Computed properties of ZrNb2Mo3 (P4/mmm)

This crystal was derived from TiNb2Mo3 (P4/mmm) by replacing Ti by Zr.

We optimised the atoms and lattice with plane-wave r2SCAN in our DFT code, keeping the symmetry. For comparison we relaxed it with PBEsol (our DFT code).

Computing times, on virtual CPUs of a shared Intel Xeon server
Method | k-points | One run
r2SCAN (our DFT code) | 12×12×4 | 74 s on 1 CPU
PBEsol (our DFT code) | 12×12×4 | 50 s on 1 CPU
OFR2 (VASP) | 12×12×4 | not given
r2SCAN+SOC (our DFT code) | 12×12×4 | 2 min on 1 CPU
HSE06 (our DFT code) | 10×10×3 | 54 s on 4 CPUs
HISS (our DFT code) | 10×10×3 | 57 s on 4 CPUs
One run is the wall time to compute the 6-atom cell from scratch, at fixed geometry with those k-points, plus any analysis of its bands, orbitals and charges, which differs between methods.

The plasma energy is the unscreened one, from the bands' slopes on the Fermi surface, which was sampled on a fine grid of its own, and not on the k-mesh. It is not the plasmon's energy, which is shifted by transitions between bands. Among metals that have been measured, Drude fits to optical data mostly come within 10% of such values for simple and noble metals. They are up to about 40% lower for transition metals and their compounds, and lower still for strongly correlated ones. The mean over directions is a root mean square. The resistivity is only the part that phonons cause in a perfect, ordered crystal, by the Boltzmann equation with harmonic phonons and no thermal expansion. In tests, half of 74 compounds measured 1.1 to 2 times r2SCAN's value, or 1.2 to 2.1 times PBEsol's, in part from their defects. A quarter measured more, carbides often several times as much, and a few about a third less than was computed. The mean over directions is the inverse of the mean conductivity, and is near a polycrystal's value.

The crystal is tetragonal (P4/mmm). Its primitive cell in fractional coordinates:
a, b, c = 3.241, 3.241, 9.87 Å; α, β, γ = 90°, 90°, 90°
Zr 0 0 0
Nb 0 0 0.3359
Nb 0 0 0.6641
Mo 0.5 0.5 0.5
Mo 0.5 0.5 0.1788
Mo 0.5 0.5 0.8212

Method | Formation energy (eV/atom) | Volume per atom (Å³) | Resistivity from phonons at 300 K (mean over directions), in μΩ cm | Drude plasma energy (mean over directions), in eV
r2SCAN | −0.049 | 17.28 | 12.7 | 7.04
PBEsol | −0.060 | 16.83 | 10.1 | 7.39

It has no band gap in r2SCAN. It has none in HSE06 or HISS either.

At 0 K, r2SCAN finds no imaginary vibration in a supercell of 192 atoms.